Relaxed structures: Na3TaF8

Hydrostatic pressure was applied to Na3TaF8. The atoms and the lattice relaxed at each pressure.

Na3TaF8 (C2/c), relaxed in PBEsol (Quantum ESPRESSO):
{"group": "C2/c", "cell": {"a": 11.557, "b": 5.375, "c": 11.159, "beta": 121.19}, "sites": [["F", "8f", 0.0153, 0.1397, 0.1098], ["F", "8f", 0.109, 0.2849, 0.9168], ["F", "8f", 0.1305, 0.2606, 0.7138], ["F", "8f", 0.1721, 0.1217, 0.3601], ["Na", "4b", 0, 0.5, 0], ["Na", "8f", 0.2175, 0.0071, 0.602], ["Ta", "4e", 0, 0.0648, 0.75]]}

Na3TaF8 (C2/c), relaxed in LDA (SIESTA):
{"group": "C2/c", "cell": {"a": 11.243, "b": 5.283, "c": 10.799, "beta": 120.46}, "sites": [["F", "8f", 0.0564, 0.4569, 0.4188], ["F", "8f", 0.064, 0.1316, 0.6367], ["F", "8f", 0.1575, 0.1118, 0.8931], ["F", "8f", 0.1704, 0.4853, 0.2872], ["Na", "4d", 0.25, 0.25, 0.5], ["Na", "8f", 0.1358, 0.2412, 0.1008], ["Ta", "4e", 0, 0.3189, 0.75]]}

Na3TaF8 (C2/c), at 2 GPa, relaxed in r2SCAN (VASP):
{"group": "C2/c", "cell": {"a": 11.323, "b": 5.25, "c": 10.88, "beta": 120.12}, "sites": [["F", "8f", 0.0564, 0.4529, 0.4184], ["F", "8f", 0.0628, 0.1284, 0.636], ["F", "8f", 0.1577, 0.1095, 0.8921], ["F", "8f", 0.1703, 0.4822, 0.286], ["Na", "4d", 0.25, 0.25, 0.5], ["Na", "8f", 0.136, 0.2413, 0.0995], ["Ta", "4e", 0, 0.3196, 0.75]]}

Na3TaF8 (C2/c), at 2 GPa, relaxed in PBEsol (Quantum ESPRESSO):
{"group": "C2/c", "cell": {"a": 11.383, "b": 5.301, "c": 10.95, "beta": 120.53}, "sites": [["F", "8f", 0.0567, 0.4579, 0.4174], ["F", "8f", 0.0631, 0.1302, 0.6378], ["F", "8f", 0.1562, 0.1104, 0.8912], ["F", "8f", 0.1688, 0.4855, 0.2863], ["Na", "4d", 0.25, 0.25, 0.5], ["Na", "8f", 0.1356, 0.2414, 0.101], ["Ta", "4e", 0, 0.318, 0.75]]}

Na3TaF8 (C2/c), at 2 GPa, relaxed in LDA (SIESTA):
{"group": "C2/c", "cell": {"a": 11.109, "b": 5.223, "c": 10.64, "beta": 119.9}, "sites": [["F", "8f", 0.0556, 0.4511, 0.4192], ["F", "8f", 0.0645, 0.133, 0.6344], ["F", "8f", 0.158, 0.111, 0.8934], ["F", "8f", 0.1721, 0.4827, 0.2869], ["Na", "4d", 0.25, 0.25, 0.5], ["Na", "8f", 0.1363, 0.2405, 0.1], ["Ta", "4e", 0, 0.321, 0.75]]}

Na3TaF8 (C2/c), at 4 GPa, relaxed in r2SCAN (VASP):
{"group": "C2/c", "cell": {"a": 11.196, "b": 5.198, "c": 10.74, "beta": 119.66}, "sites": [["F", "8f", 0.0559, 0.4477, 0.4188], ["F", "8f", 0.0631, 0.1302, 0.6339], ["F", "8f", 0.1583, 0.1092, 0.8921], ["F", "8f", 0.1717, 0.4795, 0.2856], ["Na", "4d", 0.25, 0.25, 0.5], ["Na", "8f", 0.1357, 0.2397, 0.0981], ["Ta", "4e", 0, 0.3219, 0.75]]}

Na3TaF8 (C2/c), at 4 GPa, relaxed in PBEsol (Quantum ESPRESSO):
{"group": "C2/c", "cell": {"a": 11.245, "b": 5.239, "c": 10.785, "beta": 119.98}, "sites": [["F", "8f", 0.0558, 0.4522, 0.4179], ["F", "8f", 0.0637, 0.1316, 0.6359], ["F", "8f", 0.1568, 0.11, 0.8918], ["F", "8f", 0.1705, 0.4827, 0.2861], ["Na", "4d", 0.25, 0.25, 0.5], ["Na", "8f", 0.1365, 0.2404, 0.1002], ["Ta", "4e", 0, 0.3203, 0.75]]}

Na3TaF8 (C2/c), at 4 GPa, relaxed in LDA (SIESTA):
{"group": "C2/c", "cell": {"a": 11.002, "b": 5.173, "c": 10.507, "beta": 119.41}, "sites": [["F", "8f", 0.0551, 0.4467, 0.4195], ["F", "8f", 0.0648, 0.134, 0.6325], ["F", "8f", 0.1584, 0.1101, 0.8935], ["F", "8f", 0.1734, 0.4811, 0.2865], ["Na", "4d", 0.25, 0.25, 0.5], ["Na", "8f", 0.137, 0.2399, 0.0993], ["Ta", "4e", 0, 0.3224, 0.75]]}

Na3TaF8 (C2/c), at 6 GPa, relaxed in r2SCAN (VASP):
{"group": "C2/c", "cell": {"a": 11.094, "b": 5.148, "c": 10.623, "beta": 119.23}, "sites": [["F", "8f", 0.0552, 0.4436, 0.4189], ["F", "8f", 0.0636, 0.1305, 0.6326], ["F", "8f", 0.1587, 0.1085, 0.8925], ["F", "8f", 0.173, 0.478, 0.2856], ["Na", "4d", 0.25, 0.25, 0.5], ["Na", "8f", 0.1365, 0.2405, 0.0976], ["Ta", "4e", 0, 0.3229, 0.75]]}

Na3TaF8 (C2/c), at 6 GPa, relaxed in PBEsol (Quantum ESPRESSO):
{"group": "C2/c", "cell": {"a": 11.13, "b": 5.184, "c": 10.651, "beta": 119.52}, "sites": [["F", "8f", 0.0552, 0.4473, 0.4182], ["F", "8f", 0.0642, 0.1326, 0.6342], ["F", "8f", 0.1573, 0.1094, 0.892], ["F", "8f", 0.1719, 0.4804, 0.286], ["Na", "4d", 0.25, 0.25, 0.5], ["Na", "8f", 0.1372, 0.2398, 0.0995], ["Ta", "4e", 0, 0.3221, 0.75]]}

Na3TaF8 (C2/c), at 6 GPa, relaxed in LDA (SIESTA):
{"group": "C2/c", "cell": {"a": 10.901, "b": 5.128, "c": 10.397, "beta": 118.99}, "sites": [["F", "8f", 0.0546, 0.4427, 0.4196], ["F", "8f", 0.0651, 0.1349, 0.6309], ["F", "8f", 0.1588, 0.1091, 0.8935], ["F", "8f", 0.1746, 0.4797, 0.2863], ["Na", "4d", 0.25, 0.25, 0.5], ["Na", "8f", 0.1372, 0.2397, 0.0986], ["Ta", "4e", 0, 0.3236, 0.75]]}

Na3TaF8 (C2/c), at 8 GPa, relaxed in r2SCAN (VASP):
{"group": "C2/c", "cell": {"a": 11.007, "b": 5.103, "c": 10.518, "beta": 118.86}, "sites": [["F", "8f", 0.0547, 0.4395, 0.4192], ["F", "8f", 0.0639, 0.1314, 0.6312], ["F", "8f", 0.1591, 0.1081, 0.8926], ["F", "8f", 0.1741, 0.4758, 0.2854], ["Na", "4d", 0.25, 0.25, 0.5], ["Na", "8f", 0.1373, 0.2394, 0.097], ["Ta", "4e", 0, 0.3246, 0.75]]}

Na3TaF8 (C2/c), at 8 GPa, relaxed in PBEsol (Quantum ESPRESSO):
{"group": "C2/c", "cell": {"a": 11.031, "b": 5.137, "c": 10.538, "beta": 119.13}, "sites": [["F", "8f", 0.0546, 0.4432, 0.4184], ["F", "8f", 0.0645, 0.1334, 0.6327], ["F", "8f", 0.1577, 0.1087, 0.8921], ["F", "8f", 0.1731, 0.4787, 0.2858], ["Na", "4d", 0.25, 0.25, 0.5], ["Na", "8f", 0.1376, 0.2396, 0.0989], ["Ta", "4e", 0, 0.3235, 0.75]]}

Na3TaF8 (C2/c), at 8 GPa, relaxed in LDA (SIESTA):
{"group": "C2/c", "cell": {"a": 10.825, "b": 5.085, "c": 10.305, "beta": 118.66}, "sites": [["F", "8f", 0.0542, 0.4392, 0.4198], ["F", "8f", 0.0653, 0.1351, 0.6296], ["F", "8f", 0.1591, 0.1083, 0.8935], ["F", "8f", 0.1756, 0.4782, 0.2861], ["Na", "4d", 0.25, 0.25, 0.5], ["Na", "8f", 0.1377, 0.2397, 0.098], ["Ta", "4e", 0, 0.3246, 0.75]]}
